HgBa2Ca2Zn3O8 (P4/mmm)

HgBa2Ca2Zn3O8 was derived from HgBa2Ca2Cu3O8 (P4/mmm) by replacing Cu by Zn.

We optimised the atoms and lattice with plane-wave PBEsol in VASP, keeping the symmetry. For comparison we relaxed it with the machine-learned potential SevenNet-0 and r2SCAN (VASP).

Computing times, on virtual CPUs of a shared server
Method | k-points | One run
PBEsol (VASP) | 8×8×2 | 2.6 min on 12 CPUs
r2SCAN (VASP) | 8×8×2 | 7.1 min on 16 CPUs
SevenNet-0 | n/a | under 1 s on 1 CPU
One run is the wall time to compute the 16-atom cell from scratch, at fixed geometry with those k-points, plus any analysis of its bands, orbitals and charges, which differs between methods.

A machine-learned potential finds that this structure, once disturbed, distorts and gains at least 18 meV per atom. The density of states is a broadened average over interpolated bands, and can be 20% or more from the value at the Fermi level itself.

The crystal is tetragonal (P4/mmm). Its primitive cell in POSCAR format:
HgBa2Ca2Zn3O8
1.0
3.953 0 0
0 0 -3.953
0 15.3226 0
O Ca Zn Ba Hg
8 2 3 2 1
Direct
0.5 0 0.5
0 0.5 0.5
0 0 0.8694
0 0 0.1306
0.5 0 0.2975
0.5 0 0.7025
0 0.5 0.2975
0 0.5 0.7025
0.5 0.5 0.6029
0.5 0.5 0.3971
0 0 0.7079
0 0 0.2921
0 0 0.5
0.5 0.5 0.8227
0.5 0.5 0.1773
0 0 0

Property | PBEsol | SevenNet-0 | r2SCAN
Formation energy (eV/atom) | −1.964 | n/a | n/a
Volume per atom (Å³) | 14.96 | 15.65 | 15.30
Bulk modulus (GPa) | n/a | 76 | n/a
Density of states within 0.4 eV of E_F (states/eV per atom) | 0.13 | n/a | 0.11

It has no band gap in PBEsol.

At 0 K, SevenNet-0 finds it unstable, with imaginary vibration at the zone centre (down to 50i cm⁻¹).